Relaxed structures: GeSi3

Biaxial strain was applied to GeSi3 in the (0001) plane. Positive strain is tensile. Indices refer to the conventional cell of the ordered crystal (R3m). On the cubic axes of the simpler crystal in which Si and Ge aren't told apart, (0001) is of the type {111}. The atoms and the rest of the lattice relaxed, so that the only stress is the imposed one.

GeSi3 (R3m), relaxed in vdW-DF3-opt1 (Quantum ESPRESSO):
{"group": "R3m", "cell": {"a": 3.889, "c": 19.04}, "sites": [["Ge", "3a", 0, 0, 0.25], ["Si", "3a", 0, 0, 0.3763], ["Si", "3a", 0, 0, 0.75], ["Si", "3a", 0, 0, 0.8737]]}

GeSi3 (R3m), -1.6% biaxial strain in the (0001) plane, relaxed in r2SCAN (VASP):
{"group": "R3m", "cell": {"a": 3.821, "c": 19.135}, "sites": [["Ge", "3a", 0, 0, 0.7495], ["Si", "3a", 0, 0, 0.1268], ["Si", "3a", 0, 0, 0.2496], ["Si", "3a", 0, 0, 0.6241]]}

GeSi3 (R3m), -1.6% biaxial strain in the (0001) plane, relaxed in PBEsol (Quantum ESPRESSO):
{"group": "R3m", "cell": {"a": 3.816, "c": 19.126}, "sites": [["Ge", "3a", 0, 0, 0.7494], ["Si", "3a", 0, 0, 0.1269], ["Si", "3a", 0, 0, 0.2495], ["Si", "3a", 0, 0, 0.6241]]}

GeSi3 (R3m), -1.6% biaxial strain in the (0001) plane, relaxed in vdW-DF3-opt1 (Quantum ESPRESSO):
{"group": "R3m", "cell": {"a": 3.827, "c": 19.172}, "sites": [["Ge", "3a", 0, 0, 0.7495], ["Si", "3a", 0, 0, 0.1267], ["Si", "3a", 0, 0, 0.2495], ["Si", "3a", 0, 0, 0.6242]]}

GeSi3 (R3m), -1.6% biaxial strain in the (0001) plane, relaxed in LDA (SIESTA):
{"group": "R3m", "cell": {"a": 3.812, "c": 19.097}, "sites": [["Ge", "3a", 0, 0, 0.2506], ["Si", "3a", 0, 0, 0.3759], ["Si", "3a", 0, 0, 0.7504], ["Si", "3a", 0, 0, 0.873]]}

GeSi3 (R3m), -0.8% biaxial strain in the (0001) plane, relaxed in r2SCAN (VASP):
{"group": "R3m", "cell": {"a": 3.852, "c": 19.074}, "sites": [["Ge", "3a", 0, 0, 0.7498], ["Si", "3a", 0, 0, 0.1266], ["Si", "3a", 0, 0, 0.2498], ["Si", "3a", 0, 0, 0.6239]]}

GeSi3 (R3m), -0.8% biaxial strain in the (0001) plane, relaxed in PBEsol (Quantum ESPRESSO):
{"group": "R3m", "cell": {"a": 3.847, "c": 19.057}, "sites": [["Ge", "3a", 0, 0, 0.2503], ["Si", "3a", 0, 0, 0.3761], ["Si", "3a", 0, 0, 0.7502], ["Si", "3a", 0, 0, 0.8734]]}

GeSi3 (R3m), -0.8% biaxial strain in the (0001) plane, relaxed in vdW-DF3-opt1 (Quantum ESPRESSO):
{"group": "R3m", "cell": {"a": 3.858, "c": 19.105}, "sites": [["Ge", "3a", 0, 0, 0.7498], ["Si", "3a", 0, 0, 0.1265], ["Si", "3a", 0, 0, 0.2498], ["Si", "3a", 0, 0, 0.624]]}

GeSi3 (R3m), -0.8% biaxial strain in the (0001) plane, relaxed in LDA (SIESTA):
{"group": "R3m", "cell": {"a": 3.843, "c": 19.029}, "sites": [["Ge", "3a", 0, 0, 0.2503], ["Si", "3a", 0, 0, 0.3762], ["Si", "3a", 0, 0, 0.7502], ["Si", "3a", 0, 0, 0.8733]]}

GeSi3 (R3m), +0.8% biaxial strain in the (0001) plane, relaxed in r2SCAN (VASP):
{"group": "R3m", "cell": {"a": 3.914, "c": 18.959}, "sites": [["Ge", "3a", 0, 0, 0.7503], ["Si", "3a", 0, 0, 0.1261], ["Si", "3a", 0, 0, 0.2502], ["Si", "3a", 0, 0, 0.6234]]}

GeSi3 (R3m), +0.8% biaxial strain in the (0001) plane, relaxed in PBEsol (Quantum ESPRESSO):
{"group": "R3m", "cell": {"a": 3.909, "c": 18.928}, "sites": [["Ge", "3a", 0, 0, 0.7503], ["Si", "3a", 0, 0, 0.1261], ["Si", "3a", 0, 0, 0.2503], ["Si", "3a", 0, 0, 0.6233]]}

GeSi3 (R3m), +0.8% biaxial strain in the (0001) plane, relaxed in vdW-DF3-opt1 (Quantum ESPRESSO):
{"group": "R3m", "cell": {"a": 3.92, "c": 18.978}, "sites": [["Ge", "3a", 0, 0, 0.7503], ["Si", "3a", 0, 0, 0.126], ["Si", "3a", 0, 0, 0.2502], ["Si", "3a", 0, 0, 0.6234]]}

GeSi3 (R3m), +0.8% biaxial strain in the (0001) plane, relaxed in LDA (SIESTA):
{"group": "R3m", "cell": {"a": 3.905, "c": 18.901}, "sites": [["Ge", "3a", 0, 0, 0.7503], ["Si", "3a", 0, 0, 0.1262], ["Si", "3a", 0, 0, 0.2503], ["Si", "3a", 0, 0, 0.6232]]}

GeSi3 (R3m), +1.6% biaxial strain in the (0001) plane, relaxed in r2SCAN (VASP):
{"group": "R3m", "cell": {"a": 3.945, "c": 18.905}, "sites": [["Ge", "3a", 0, 0, 0.2495], ["Si", "3a", 0, 0, 0.3768], ["Si", "3a", 0, 0, 0.7496], ["Si", "3a", 0, 0, 0.8741]]}

GeSi3 (R3m), +1.6% biaxial strain in the (0001) plane, relaxed in PBEsol (Quantum ESPRESSO):
{"group": "R3m", "cell": {"a": 3.94, "c": 18.867}, "sites": [["Ge", "3a", 0, 0, 0.7505], ["Si", "3a", 0, 0, 0.1259], ["Si", "3a", 0, 0, 0.2505], ["Si", "3a", 0, 0, 0.6231]]}

GeSi3 (R3m), +1.6% biaxial strain in the (0001) plane, relaxed in vdW-DF3-opt1 (Quantum ESPRESSO):
{"group": "R3m", "cell": {"a": 3.951, "c": 18.92}, "sites": [["Ge", "3a", 0, 0, 0.7505], ["Si", "3a", 0, 0, 0.1258], ["Si", "3a", 0, 0, 0.2504], ["Si", "3a", 0, 0, 0.6232]]}

GeSi3 (R3m), +1.6% biaxial strain in the (0001) plane, relaxed in LDA (SIESTA):
{"group": "R3m", "cell": {"a": 3.936, "c": 18.841}, "sites": [["Ge", "3a", 0, 0, 0.7505], ["Si", "3a", 0, 0, 0.126], ["Si", "3a", 0, 0, 0.2505], ["Si", "3a", 0, 0, 0.623]]}

GeSi3 (R3m), +1.6% biaxial strain in the (0001) plane, other dimensions held, relaxed in r2SCAN (VASP):
{"group": "R3m", "cell": {"a": 3.945, "c": 19.017}, "sites": [["Ge", "3a", 0, 0, 0.2496], ["Si", "3a", 0, 0, 0.3767], ["Si", "3a", 0, 0, 0.7497], ["Si", "3a", 0, 0, 0.8739]]}

GeSi3 (R3m), +1.6% biaxial strain in the (0001) plane, other dimensions held, relaxed in PBEsol (Quantum ESPRESSO):
{"group": "R3m", "cell": {"a": 3.94, "c": 18.991}, "sites": [["Ge", "3a", 0, 0, 0.7504], ["Si", "3a", 0, 0, 0.1261], ["Si", "3a", 0, 0, 0.2503], ["Si", "3a", 0, 0, 0.6232]]}

GeSi3 (R3m), +1.6% biaxial strain in the (0001) plane, other dimensions held, relaxed in vdW-DF3-opt1 (Quantum ESPRESSO):
{"group": "R3m", "cell": {"a": 3.951, "c": 19.04}, "sites": [["Ge", "3a", 0, 0, 0.7504], ["Si", "3a", 0, 0, 0.126], ["Si", "3a", 0, 0, 0.2503], ["Si", "3a", 0, 0, 0.6233]]}

GeSi3 (R3m), +1.6% biaxial strain in the (0001) plane, other dimensions held, relaxed in LDA (SIESTA):
{"group": "R3m", "cell": {"a": 3.936, "c": 18.964}, "sites": [["Ge", "3a", 0, 0, 0.7504], ["Si", "3a", 0, 0, 0.1261], ["Si", "3a", 0, 0, 0.2504], ["Si", "3a", 0, 0, 0.6231]]}
